CrTe5 (Cmmm)

CrTe5 was derived from MnTe5 (Cmmm) by replacing Mn by Cr.

Structure relaxed by PBEsol in the program VASP. Relaxed separately: the machine-learned potential SevenNet-0.

Computing times, on virtual CPUs of a shared Intel Xeon server
Method | k-points | One run
PBEsol (VASP) | 10×10×6 | not given
SevenNet-0 | n/a | under 1 s on 1 CPU
PBEsol+DMFT (w2dynamics) | 10×6×10 | 9.6 min on 8 CPUs
One run is the wall time to compute the 6-atom cell from scratch, at fixed geometry with those k-points, plus any analysis of its bands, orbitals and charges, which differs between methods. DMFT's k-points and times are for primitive cells, which can have fewer atoms, and one run covers its bands and all the iterations of its loop.

In a related crystal, the magnetocrystalline anisotropy (positive for an easy axis) still moved with levels on about a quarter more k-points along each axis than its usual fine mesh. The anisotropy is the energy with the spins across an axis, as a mean over such directions, less that with them along it. Here that axis is the orthorhombic axis of 14.37 Å. It is the spin-orbit part alone, with no dipolar or shape energy, for a perfectly ordered crystal at 0 K, from the magnetic force theorem on a finer k-mesh than the one listed (in the first method, 17×17×11). In tests on 17 metals, PBEsol gave the measured sign for 16, but came within a factor of two for only 10. A semiconductor whose gap it closes can get the wrong sign, as MnTe did. Bulk CrTe5 was computed with parallel spins. At its relaxed geometry under PBEsol, one antiparallel start ends about 170 meV per magnetic atom higher, and no other order was tried.

The crystal is orthorhombic (Cmmm). Its primitive cell in JSON:
{"lattice_angstrom": [[2.0291, -7.1849, 0.0], [2.0291, 7.1849, 0.0], [0.0, 0.0, 5.9621]], "species": ["Cr", "Te", "Te", "Te", "Te", "Te"], "fractional": [[0.0, 0.0, 0.0], [0.0, 0.0, 0.5], [0.6292, 0.3708, 0.0], [0.3708, 0.6292, 0.0], [0.6564, 0.3436, 0.5], [0.3436, 0.6564, 0.5]]}

Method | Formation energy (eV/atom) | Spin moment per atom (μB) | Volume per atom (Å³) | Magnetocrystalline anisotropy (positive for an easy axis), in meV/atom
PBEsol | 0.006 | 0.58 | 28.97 | 0.107
SevenNet-0 | −0.088 | n/a | 30.79 | n/a

It has no band gap in PBEsol, and the states at the Fermi level are mainly Te p and Cr d. The hybrid HSE06 in the program VASP has no result, as it failed a test of convergence. Dynamical mean-field theory (PBEsol+DMFT in w2dynamics; U = 4.5 eV and J = 0.7 eV on Cr d; a static U of 2 eV on Te p) describes the paramagnet at 600 K. Such results depend on U and J, and some true Mott insulators stay metals. The paramagnet is a metal whose carriers scatter off the localised d electrons of Cr, so no mass enhancement is given. It has unscreened d moments of up to 3.9 μB.

At 0 K, SevenNet-0 finds it unstable against strain.